Relaxed structures: SrRhGeSi2

In SrRhGeSi2, one Si atom in 10 was replaced by Cu, Ga or As. All runs used one cell of 25 atoms, in which the atoms and the lattice relaxed.

SrRhGeSi2 (I4mm), relaxed in r2SCAN:
{"group": "I4mm", "cell": {"a": 4.284, "c": 10.217}, "sites": [["Ge", "2a", 0, 0, 0.4072], ["Rh", "2a", 0, 0, 0.6536], ["Si", "4b", 0, 0.5, 0.2543], ["Sr", "2a", 0, 0, 0.999]]}

SrRhGeSi2 (I4mm), relaxed in HSE06:
{"group": "I4mm", "cell": {"a": 4.263, "c": 10.217}, "sites": [["Ge", "2a", 0, 0, 0.4081], ["Rh", "2a", 0, 0, 0.6538], ["Si", "4b", 0, 0.5, 0.254], ["Sr", "2a", 0, 0, 0.9985]]}

Cu substituting for Si in SrRhGeSi2 (I4mm), 1 in 10, relaxed in r2SCAN:
25
Lattice="-2.0724 6.5516 -5.1546 6.2349 2.1896 -5.1546 -6.2349 -2.1896 -5.1546" pbc="T T T"
Si 0.073 6.655 -12.968
Si -2.072 4.401 -12.918
Sr -4.158 4.349 -10.328
Sr 0.004 4.369 -10.293
Ge -2.07 2.245 -9.296
Ge 2.078 6.492 -9.296
Si -2.078 -0.002 -7.784
Si -4.156 2.147 -7.764
Si 0.038 2.193 -7.753
Si 2.152 4.239 -7.778
Si -2.145 4.498 -7.778
Si -0.031 6.545 -7.753
Rh -4.194 -0.02 -6.751
Rh 0.039 0.016 -6.751
Rh 0.004 4.369 -6.759
Rh -4.166 4.225 -6.655
Rh 4.173 4.513 -6.655
Sr -2.07 2.2 -5.173
Sr 2.12 2.194 -5.151
Sr 6.195 2.182 -5.151
Ge -4.14 -0.031 -4.217
Ge -0.016 0.027 -4.217
Ge 0.004 4.369 -4.22
Cu -2.078 -0.002 -2.72
Si -0.066 2.083 -2.659

Cu substituting for Si in SrRhGeSi2 (I4mm), 1 in 10, relaxed in PBEsol:
25
Lattice="-2.0648 6.4941 -5.108 6.2123 2.1704 -5.108 -6.2123 -2.1704 -5.108" pbc="T T T"
Si 0.067 6.578 -12.858
Si -2.057 4.358 -12.793
Sr -4.14 4.306 -10.23
Sr 0.004 4.331 -10.192
Ge -2.062 2.222 -9.221
Ge 2.069 6.439 -9.221
Si -2.07 -0.002 -7.715
Si -4.148 2.133 -7.685
Si 0.038 2.174 -7.681
Si 2.141 4.212 -7.711
Si -2.134 4.45 -7.711
Si -0.03 6.487 -7.681
Rh -4.177 -0.019 -6.68
Rh 0.037 0.016 -6.68
Rh 0.004 4.331 -6.688
Rh -4.153 4.203 -6.588
Rh 4.16 4.458 -6.588
Sr -2.066 2.185 -5.122
Sr 2.112 2.173 -5.104
Sr 6.173 2.164 -5.104
Ge -4.112 -0.029 -4.193
Ge -0.029 0.025 -4.193
Ge 0.004 4.331 -4.191
Cu -2.07 -0.002 -2.698
Si -0.06 2.083 -2.642

Cu substituting for Si in SrRhGeSi2 (I4mm), 1 in 10, relaxed in HSE06:
25
Lattice="-2.0568 6.5402 -5.1603 6.1904 2.1865 -5.1603 -6.1904 -2.1865 -5.1603" pbc="T T T"
Si 0.072 6.618 -12.992
Si -2.051 4.4 -12.943
Rh -2.014 6.548 -11.915
Sr -4.124 4.349 -10.331
Sr 0.004 4.361 -10.289
Ge -2.063 2.241 -9.31
Ge 2.071 6.482 -9.31
Si -2.063 -0.002 -7.788
Si -4.132 2.136 -7.783
Si 2.142 4.254 -7.782
Si -2.134 4.469 -7.782
Si 0.016 2.185 -7.75
Si -0.008 6.538 -7.75
Rh -4.169 -0.012 -6.754
Rh 0.004 4.361 -6.773
Rh -4.145 4.191 -6.66
Rh 4.153 4.532 -6.66
Sr -2.059 2.187 -5.171
Sr 2.109 2.193 -5.163
Sr 6.147 2.176 -5.163
Ge 0.004 4.361 -4.251
Ge -4.14 -0.044 -4.218
Ge 0.015 0.041 -4.218
Cu -2.063 -0.002 -2.719
Si -0.064 2.105 -2.671

Ga substituting for Si in SrRhGeSi2 (I4mm), 1 in 10, relaxed in r2SCAN:
25
Lattice="-2.1027 6.5332 -5.156 6.3041 2.1764 -5.156 -6.3041 -2.1764 -5.156" pbc="T T T"
Sr -2.116 6.525 -15.45
Si 0.024 6.534 -12.969
Si -2.105 4.385 -12.922
Sr -4.207 4.36 -10.303
Sr -0.001 4.355 -10.295
Ge -2.099 2.198 -9.343
Ge 2.098 6.512 -9.343
Si -2.101 0 -7.802
Si -4.201 2.149 -7.766
Si 0.019 2.185 -7.763
Si 2.121 4.342 -7.797
Si -2.122 4.368 -7.797
Si -0.021 6.525 -7.763
Rh -4.22 -0.014 -6.753
Rh 0.017 0.015 -6.753
Rh -0.001 4.355 -6.751
Rh -4.206 4.26 -6.7
Rh 4.205 4.451 -6.7
Sr -2.099 2.174 -5.147
Sr 2.115 2.185 -5.138
Ge -4.226 -0.01 -4.227
Ge 0.023 0.011 -4.227
Ge -0.001 4.355 -4.22
Si -0.026 2.176 -2.657
Ga -2.101 0 -2.563

Ga substituting for Si in SrRhGeSi2 (I4mm), 1 in 10, relaxed in PBEsol:
25
Lattice="-2.1143 6.457 -5.0852 6.3402 2.1514 -5.0852 -6.3402 -2.1514 -5.0852" pbc="T T T"
Sr -2.125 6.451 -15.24
Si -2.11 4.332 -12.758
Si 0.021 6.446 -12.774
Sr -4.228 4.305 -10.162
Sr -0.001 4.304 -10.151
Ge -2.108 2.165 -9.222
Ge 2.107 6.444 -9.222
Si -2.113 0 -7.679
Si -4.231 2.126 -7.673
Si 0.016 2.158 -7.665
Si -2.131 4.307 -7.674
Si 2.13 4.302 -7.674
Si -0.017 6.451 -7.665
Rh -4.241 -0.011 -6.653
Rh 0.014 0.012 -6.653
Rh -0.001 4.304 -6.653
Rh -4.23 4.214 -6.604
Rh 4.229 4.395 -6.604
Sr -2.113 2.153 -5.076
Sr 2.124 2.158 -5.07
Ge -4.242 -0.011 -4.175
Ge 0.015 0.012 -4.175
Ge -0.001 4.304 -4.171
Ga -2.113 0 -2.552
Si -0.022 2.163 -2.603

Ga substituting for Si in SrRhGeSi2 (I4mm), 1 in 10, relaxed in HSE06:
25
Lattice="-2.0683 6.542 -5.1818 6.2023 2.1797 -5.1818 -6.2023 -2.1797 -5.1818" pbc="T T T"
Sr -2.083 6.532 -15.517
Si -2.068 4.392 -12.974
Si 0.027 6.547 -13.049
Sr -4.139 4.37 -10.348
Sr -0.001 4.361 -10.338
Ge -2.07 2.205 -9.399
Ge 2.069 6.517 -9.399
Si -2.068 0 -7.851
Si -4.136 2.151 -7.793
Si 0.014 2.188 -7.788
Si 2.088 4.348 -7.85
Si -2.089 4.374 -7.85
Si -0.015 6.534 -7.788
Rh -4.155 -0.014 -6.786
Rh 0.02 0.015 -6.786
Rh -0.001 4.361 -6.786
Rh -4.138 4.26 -6.732
Rh 4.137 4.462 -6.732
Sr -2.064 2.172 -5.167
Sr 2.082 2.19 -5.153
Ge -4.166 -0.01 -4.259
Ge 0.031 0.011 -4.259
Ge -0.001 4.361 -4.254
Si -0.029 2.175 -2.685
Ga -2.068 0 -2.554

As substituting for Si in SrRhGeSi2 (I4mm), 1 in 10, relaxed in r2SCAN:
25
Lattice="-2.147 6.4936 -5.0867 6.4414 2.1647 -5.0867 -6.4414 -2.1647 -5.0867" pbc="T T T"
Si -2.154 4.367 -12.754
Si -0.029 6.428 -12.757
Sr 0 4.329 -10.161
Sr -4.287 4.351 -10.134
Ge -2.165 2.157 -9.256
Ge 2.165 6.501 -9.256
Ge 2.039 2.153 -9.202
Ge -2.038 6.505 -9.202
Si -2.147 0 -7.675
Si -4.287 2.126 -7.667
Si -0.063 2.169 -7.661
Si -2.128 4.239 -7.676
Si 2.128 4.419 -7.676
Si 0.063 6.489 -7.661
Rh -4.297 4.26 -6.668
Rh 4.297 4.398 -6.668
Rh -4.277 -0.012 -6.633
Rh -0.018 0.012 -6.633
Rh 0 4.329 -6.645
Sr 2.158 2.178 -5.114
Sr -2.158 6.48 -5.114
Sr -2.154 2.143 -5.047
Ge 0 4.329 -4.149
As -2.147 0 -2.611
Si 0.03 2.23 -2.584

As substituting for Si in SrRhGeSi2 (I4mm), 1 in 10, relaxed in PBEsol:
25
Lattice="-2.1348 6.4446 -5.0482 6.4038 2.148 -5.0482 -6.4038 -2.148 -5.0482" pbc="T T T"
Si -2.143 4.329 -12.658
Si -0.026 6.392 -12.659
Sr -4.264 4.313 -10.062
Sr 0 4.296 -10.083
Ge -2.15 2.142 -9.193
Ge 2.15 6.451 -9.193
Ge 2.034 2.141 -9.149
Ge -2.034 6.452 -9.149
Si -2.135 0 -7.619
Si -4.262 2.115 -7.61
Si -0.052 2.152 -7.601
Si -2.119 4.229 -7.618
Si 2.119 4.363 -7.618
Si 0.052 6.441 -7.601
Rh -4.254 -0.011 -6.577
Rh -0.015 0.012 -6.577
Rh -4.272 4.239 -6.608
Rh 0 4.296 -6.588
Rh 4.272 4.354 -6.608
Sr 2.144 2.16 -5.063
Sr -2.144 6.433 -5.063
Sr -2.14 2.132 -5.013
Ge 0 4.296 -4.127
As -2.135 0 -2.594
Si 0.026 2.2 -2.563

As substituting for Si in SrRhGeSi2 (I4mm), 1 in 10, relaxed in HSE06:
25
Lattice="-2.1352 6.4636 -5.0865 6.4044 2.1541 -5.0865 -6.4044 -2.1541 -5.0865" pbc="T T T"
Si -0.027 6.409 -12.753
Si -2.138 4.343 -12.748
Sr 0 4.309 -10.158
Sr -4.265 4.33 -10.136
Ge -2.159 2.151 -9.261
Ge 2.159 6.467 -9.261
Ge 2.029 2.146 -9.213
Ge -2.03 6.472 -9.213
Si -2.135 0 -7.674
Si -4.266 2.12 -7.661
Si -0.057 2.16 -7.658
Si -2.118 4.238 -7.673
Si 2.117 4.38 -7.673
Si 0.057 6.458 -7.658
Rh -4.273 4.248 -6.667
Rh 4.272 4.37 -6.667
Rh -4.253 -0.011 -6.635
Rh -0.017 0.012 -6.635
Rh 0 4.309 -6.645
Sr 2.145 2.165 -5.103
Sr -2.145 6.453 -5.103
Sr -2.139 2.134 -5.05
Ge 0 4.309 -4.158
As -2.135 0 -2.615
Si 0.027 2.209 -2.58
